Tetragonal Cu2Cr2PAs from first principles

Cu2Cr2PAs was built from Cu2Mn2PAs (P4mm; itself made from CuMnAs by substitution) by replacing Mn by Cr.

PBEsol: plane-wave DFT (VASP), gave the structure
PET-OMat-S: machine-learned potential, relaxed for itself
r2SCAN: meta-GGA DFT (VASP), at the PBEsol geometry
LDA: plane-wave DFT (GPAW), at the PBEsol geometry

Computing times, on virtual CPUs of a shared Intel Xeon server
Method | k-points | One run
PBEsol (VASP) | 12×12×7 | not given
LDA (GPAW) | 12×12×7 | 3.8 min on 4 CPUs
r2SCAN (VASP) | 12×12×7 | not given
PET-OMat-S | n/a | under 1 s on 1 CPU
One run is the wall time to compute the 6-atom cell from scratch, at fixed geometry with those k-points, plus any analysis of its bands, orbitals and charges, which differs between methods.

The formation energy's elemental references include orthorhombic P. The density of states is a broadened average over interpolated bands, and can be 20% or more from the value at the Fermi level itself. Bulk Cu2Cr2PAs was computed with one antiparallel order, which can lower its symmetry. At its relaxed geometry under PBEsol, the parallel order ends within 15 meV per magnetic atom, so the true order is left open.

data_Cu2Cr2PAs
_symmetry_space_group_name_H-M 'P4mm'
_symmetry_Int_Tables_number 99
_cell_length_a 3.47
_cell_length_b 3.47
_cell_length_c 6.347
_cell_angle_alpha 90
_cell_angle_beta 90
_cell_angle_gamma 90
loop_
_atom_site_label
_atom_site_fract_x
_atom_site_fract_y
_atom_site_fract_z
P1 0 0 0.775
Cr1 0 0 0.1361
Cr2 0.5 0.5 0.8444
Cu1 0 0.5 0.5101
As1 0.5 0.5 0.2244

Formation energy (eV/atom): PBEsol gives −0.094, PET-OMat-S gives −0.049
Spin moment per atom (μB): PBEsol gives 0.02, r2SCAN gives 0.02, LDA gives 0.02
Volume per atom (Å³): PBEsol gives 12.74, PET-OMat-S gives 13.15
Bulk modulus (GPa): PET-OMat-S gives 111
Density of states at E_F (states/eV per atom): PBEsol gives 0.48, r2SCAN gives 0.29, LDA gives 0.57

It has no band gap in PBEsol, and the states at the Fermi level are mainly Cr d.

At 0 K, PET-OMat-S finds no imaginary vibration in a supercell of 24 atoms.